Relaxed structures: MnFeAs

In MnFeAs, a fraction x of the Fe atoms was replaced by Ru. Every composition used one cell of 9 atoms with 3 of these sites, and the atoms and the lattice relaxed.

MnFeAs (P-62m), spin-polarized, relaxed in PBE (GPAW):
{"group": "P-62m", "cell": {"a": 6.386, "c": 3.342}, "sites": [["As", "1b", 0, 0, 0.5], ["As", "2c", "1/3", "2/3", 0], ["Fe", "3f", 0, 0.2606, 0], ["Mn", "3g", 0, 0.5999, 0.5]]}
